Relaxed structures: Ta2Si

Films of Ta2Si with (101) faces were cut to different thicknesses. Each has the bulk's composition, and bare surfaces. The in-plane lattice was held at the bulk's, and all atoms relaxed.

The (101) surface of Ta2Si (I4/mcm), 3.9 Å film, relaxed in PBEsol (VASP):
6
Lattice="5.0202 0 0 -1.2638 4.8585 0 0 0 15.6254" pbc="T T F"
Si -0.549 4.379 6.627
Ta 1.989 3.601 6.71
Ta 4.381 1.701 7.377
Ta 1.903 1.203 8.249
Ta 3.031 4.162 8.915
Si 0.549 3.383 8.998

The (101) surface of Ta2Si (I4/mcm), 5.8 Å film, relaxed in PBEsol (VASP):
9
Lattice="5.0202 0 0 -1.2638 4.8585 0 0 0 17.5728" pbc="T T F"
Ta 2.002 3.554 6.711
Si -0.567 4.36 6.692
Ta 4.359 1.754 7.277
Ta 1.934 1.154 8.427
Si 0.625 3.384 8.786
Ta 3.158 4.089 9.146
Ta 4.392 1.729 10.295
Si 1.87 2.476 10.881
Ta 0.443 4.759 10.862

The (101) surface of Ta2Si (I4/mcm), 7.8 Å film, relaxed in PBEsol (VASP):
12
Lattice="5.0202 0 0 -1.2638 4.8585 0 0 0 19.5203" pbc="T T F"
Ta 1.983 3.623 6.73
Si -0.582 4.373 6.65
Ta 4.367 1.761 7.249
Ta 1.937 1.124 8.395
Si 0.597 3.386 8.827
Ta 3.135 4.089 9.095
Ta 4.412 1.719 10.425
Si 1.931 2.422 10.693
Ta 0.59 4.685 11.126
Ta 3.181 4.048 12.271
Ta 0.545 2.186 12.79
Si 3.11 1.435 12.87

The (101) surface of Ta2Si (I4/mcm), 9.7 Å film, relaxed in PBEsol (VASP):
15
Lattice="5.0202 0 0 -1.2638 4.8585 0 0 0 21.4677" pbc="T T F"
Ta 1.995 3.636 6.729
Si -0.571 4.368 6.65
Ta 4.375 1.751 7.25
Ta 1.959 1.117 8.4
Si 0.603 3.373 8.804
Ta 3.146 4.069 9.103
Ta 4.398 1.71 10.396
Si 1.891 2.41 10.734
Ta 0.583 4.66 11.072
Ta 3.181 4.042 12.364
Si 3.148 1.406 12.664
Ta 0.623 2.15 13.068
Ta 0.629 4.647 14.218
Ta 3.052 2.819 14.739
Si 4.406 0.52 14.817
